Relaxed structures: Ba2Ru3O10

In Ba2Ru3O10, a fraction x of the Ba atoms was replaced by Ca. Every composition used one cell of 15 atoms with 2 of these sites, and the atoms and the lattice relaxed.

Ba2Ru3O10 (C2/m), relaxed in PBEsol (VASP):
{"group": "C2/m", "cell": {"a": 11.627, "b": 5.541, "c": 6.577, "beta": 102.63}, "sites": [["Ba", "4i", 0.1769, 0.5, 0.1614], ["O", "4i", 0.1057, 0.5, 0.5291], ["O", "4i", 0.1296, 0, 0.5344], ["O", "4i", 0.1636, 0, 0.0782], ["O", "8j", 0.009, 0.2426, 0.7983], ["Ru", "2a", 0, 0, 0], ["Ru", "4h", 0, 0.2273, 0.5]]}

BaCaRu3O10 (Cm), spin-polarized, relaxed in PBEsol (VASP) (doubtful):
{"group": "Cm", "cell": {"a": 11.123, "b": 5.527, "c": 6.569, "beta": 102.36}, "sites": [["Ba", "2a", 0.3217, 0, 0.8581], ["Ca", "2a", 0.1753, 0.5, 0.1932], ["O", "2a", 0.1122, 0.5, 0.5245], ["O", "2a", 0.1334, 0, 0.5343], ["O", "2a", 0.1673, 0, 0.0885], ["O", "2a", 0.3309, 0.5, 0.968], ["O", "2a", 0.3624, 0.5, 0.434], ["O", "2a", 0.3902, 0, 0.464], ["O", "4b", 0.0017, 0.2553, 0.1963], ["O", "4b", 0.003, 0.2362, 0.787], ["Ru", "2a", 0.0003, 0, 0.9913], ["Ru", "4b", 0.4985, 0.2722, 0.4888]]}

Ca2Ru3O10 (C2/m), unstable to distortion according to a learned potential, relaxed in PBEsol (VASP):
{"group": "C2/m", "cell": {"a": 10.802, "b": 5.498, "c": 6.526, "beta": 108.41}, "sites": [["Ca", "4i", 0.1653, 0.5, 0.1115], ["O", "4i", 0.116, 0.5, 0.5675], ["O", "4i", 0.1423, 0, 0.6005], ["O", "4i", 0.1775, 0, 0.0515], ["O", "8j", 0.0154, 0.2522, 0.2086], ["Ru", "2a", 0, 0, 0], ["Ru", "4h", 0, 0.2299, 0.5]]}
